Relaxed structures: Pb3Sn3Se4Te2

Shear strain was applied to Pb3Sn3Se4Te2 between [010] and [001]. The strain is the decrease of the right angle between them, in hundredths of a radian. Indices refer to the conventional cell of the ordered crystal (C2/m). On the tetragonal axes of the simpler crystal in which Se and Te aren't told apart, [001] is of the type <111> and [010] is of the type <110>. Only the atoms relaxed in the strained cells.

Pb3Sn3Se4Te2 (C2/m), unstable to distortion according to a learned potential, relaxed in PBEsol (VASP):
{"group": "C2/m", "cell": {"a": 13.757, "b": 6.15, "c": 8.706, "beta": 108.64}, "sites": [["Pb", "2a", 0, 0, 0], ["Pb", "4i", 0.1612, 0.5, 0.3386], ["Se", "2b", 0, 0.5, 0], ["Se", "2d", 0, 0.5, 0.5], ["Se", "4i", 0.1659, 0, 0.3343], ["Sn", "2c", 0, 0, 0.5], ["Sn", "4i", 0.1617, 0.5, 0.8232], ["Te", "4i", 0.1717, 0, 0.8357]]}

Pb3Sn3Se4Te2 (C2/m), unstable to distortion according to a learned potential, relaxed in SOGGA (VASP):
{"group": "C2/m", "cell": {"a": 13.673, "b": 6.115, "c": 8.657, "beta": 108.65}, "sites": [["Pb", "2a", 0, 0, 0], ["Pb", "4i", 0.1612, 0.5, 0.3387], ["Se", "2b", 0, 0.5, 0], ["Se", "2d", 0, 0.5, 0.5], ["Se", "4i", 0.1661, 0, 0.3341], ["Sn", "2c", 0, 0, 0.5], ["Sn", "4i", 0.1615, 0.5, 0.8229], ["Te", "4i", 0.1719, 0, 0.836]]}

Pb3Sn3Se4Te2 (C2/m), +2.25% shear strain between [010] and [001], relaxed in r2SCAN (VASP):
{"group": "P-1", "cell": {"a": 6.227, "b": 7.614, "c": 8.812, "alpha": 106.47, "beta": 91.29, "gamma": 113.72}, "sites": [["Pb", "1a", 0, 0, 0], ["Pb", "2i", 0.3395, 0.6776, 0.6613], ["Se", "1d", 0.5, 0, 0], ["Se", "1f", 0.5, 0, 0.5], ["Se", "2i", 0.1666, 0.3313, 0.3346], ["Sn", "1b", 0, 0, 0.5], ["Sn", "2i", 0.3382, 0.6761, 0.1761], ["Te", "2i", 0.1704, 0.3425, 0.8351]]}

Pb3Sn3Se4Te2 (C2/m), +2.25% shear strain between [010] and [001], relaxed in PBEsol (VASP):
{"group": "P-1", "cell": {"a": 6.151, "b": 7.514, "c": 8.707, "alpha": 106.47, "beta": 91.29, "gamma": 113.75}, "sites": [["Pb", "1a", 0, 0, 0], ["Pb", "2i", 0.3389, 0.6776, 0.6614], ["Se", "1d", 0.5, 0, 0], ["Se", "1f", 0.5, 0, 0.5], ["Se", "2i", 0.1666, 0.3319, 0.3343], ["Sn", "1b", 0, 0, 0.5], ["Sn", "2i", 0.3385, 0.6765, 0.1769], ["Te", "2i", 0.171, 0.3434, 0.8357]]}

Pb3Sn3Se4Te2 (C2/m), +2.25% shear strain between [010] and [001], relaxed in SOGGA (VASP):
{"group": "P-1", "cell": {"a": 6.115, "b": 7.469, "c": 8.659, "alpha": 106.48, "beta": 91.29, "gamma": 113.75}, "sites": [["Pb", "1a", 0, 0, 0], ["Pb", "2i", 0.339, 0.6776, 0.6612], ["Se", "1d", 0.5, 0, 0], ["Se", "1f", 0.5, 0, 0.5], ["Se", "2i", 0.1667, 0.3321, 0.3341], ["Sn", "1b", 0, 0, 0.5], ["Sn", "2i", 0.3389, 0.677, 0.1771], ["Te", "2i", 0.1712, 0.3439, 0.836]]}

Pb3Sn3Se4Te2 (C2/m), +4.5% shear strain between [010] and [001], relaxed in r2SCAN (VASP):
{"group": "P-1", "cell": {"a": 6.228, "b": 7.594, "c": 8.814, "alpha": 105.97, "beta": 92.58, "gamma": 113.38}, "sites": [["Pb", "1a", 0, 0, 0], ["Pb", "2i", 0.3404, 0.6776, 0.6612], ["Se", "1d", 0.5, 0, 0], ["Se", "1f", 0.5, 0, 0.5], ["Se", "2i", 0.1675, 0.3312, 0.3345], ["Sn", "1b", 0, 0, 0.5], ["Sn", "2i", 0.3383, 0.6761, 0.1761], ["Te", "2i", 0.1694, 0.3426, 0.8351]]}

Pb3Sn3Se4Te2 (C2/m), +4.5% shear strain between [010] and [001], relaxed in PBEsol (VASP):
{"group": "P-1", "cell": {"a": 6.152, "b": 7.494, "c": 8.708, "alpha": 105.97, "beta": 92.58, "gamma": 113.4}, "sites": [["Pb", "1a", 0, 0, 0], ["Pb", "2i", 0.3392, 0.6776, 0.6613], ["Se", "1d", 0.5, 0, 0], ["Se", "1f", 0.5, 0, 0.5], ["Se", "2i", 0.1672, 0.3318, 0.3342], ["Sn", "1b", 0, 0, 0.5], ["Sn", "2i", 0.3388, 0.6765, 0.1769], ["Te", "2i", 0.1703, 0.3434, 0.8357]]}

Pb3Sn3Se4Te2 (C2/m), +4.5% shear strain between [010] and [001], relaxed in SOGGA (VASP):
{"group": "P-1", "cell": {"a": 6.117, "b": 7.449, "c": 8.66, "alpha": 105.97, "beta": 92.58, "gamma": 113.41}, "sites": [["Pb", "1a", 0, 0, 0], ["Pb", "2i", 0.3391, 0.6776, 0.6612], ["Se", "1d", 0.5, 0, 0], ["Se", "1f", 0.5, 0, 0.5], ["Se", "2i", 0.1672, 0.3321, 0.3341], ["Sn", "1b", 0, 0, 0.5], ["Sn", "2i", 0.3393, 0.677, 0.1772], ["Te", "2i", 0.1705, 0.344, 0.836]]}

Pb3Sn3Se4Te2 (C2/m), +6.75% shear strain between [010] and [001], relaxed in r2SCAN (VASP):
{"group": "P-1", "cell": {"a": 6.23, "b": 7.574, "c": 8.816, "alpha": 105.47, "beta": 93.87, "gamma": 113.04}, "sites": [["Pb", "1a", 0, 0, 0], ["Pb", "2i", 0.3414, 0.6776, 0.661], ["Se", "1d", 0.5, 0, 0], ["Se", "1f", 0.5, 0, 0.5], ["Se", "2i", 0.1686, 0.3311, 0.3344], ["Sn", "1b", 0, 0, 0.5], ["Sn", "2i", 0.3385, 0.676, 0.176], ["Te", "2i", 0.1683, 0.3427, 0.835]]}

Pb3Sn3Se4Te2 (C2/m), +6.75% shear strain between [010] and [001], relaxed in PBEsol (VASP):
{"group": "P-1", "cell": {"a": 6.154, "b": 7.474, "c": 8.711, "alpha": 105.46, "beta": 93.87, "gamma": 113.07}, "sites": [["Pb", "1a", 0, 0, 0], ["Pb", "2i", 0.3394, 0.6776, 0.6613], ["Se", "1d", 0.5, 0, 0], ["Se", "1f", 0.5, 0, 0.5], ["Se", "2i", 0.1678, 0.3317, 0.3342], ["Sn", "1b", 0, 0, 0.5], ["Sn", "2i", 0.339, 0.6765, 0.177], ["Te", "2i", 0.1698, 0.3435, 0.8357]]}

Pb3Sn3Se4Te2 (C2/m), +6.75% shear strain between [010] and [001], relaxed in SOGGA (VASP):
{"group": "P-1", "cell": {"a": 6.118, "b": 7.429, "c": 8.663, "alpha": 105.47, "beta": 93.87, "gamma": 113.07}, "sites": [["Pb", "1a", 0, 0, 0], ["Pb", "2i", 0.339, 0.6778, 0.6613], ["Se", "1d", 0.5, 0, 0], ["Se", "1f", 0.5, 0, 0.5], ["Se", "2i", 0.1676, 0.3321, 0.3341], ["Sn", "1b", 0, 0, 0.5], ["Sn", "2i", 0.3392, 0.6767, 0.1776], ["Te", "2i", 0.1706, 0.344, 0.8361]]}
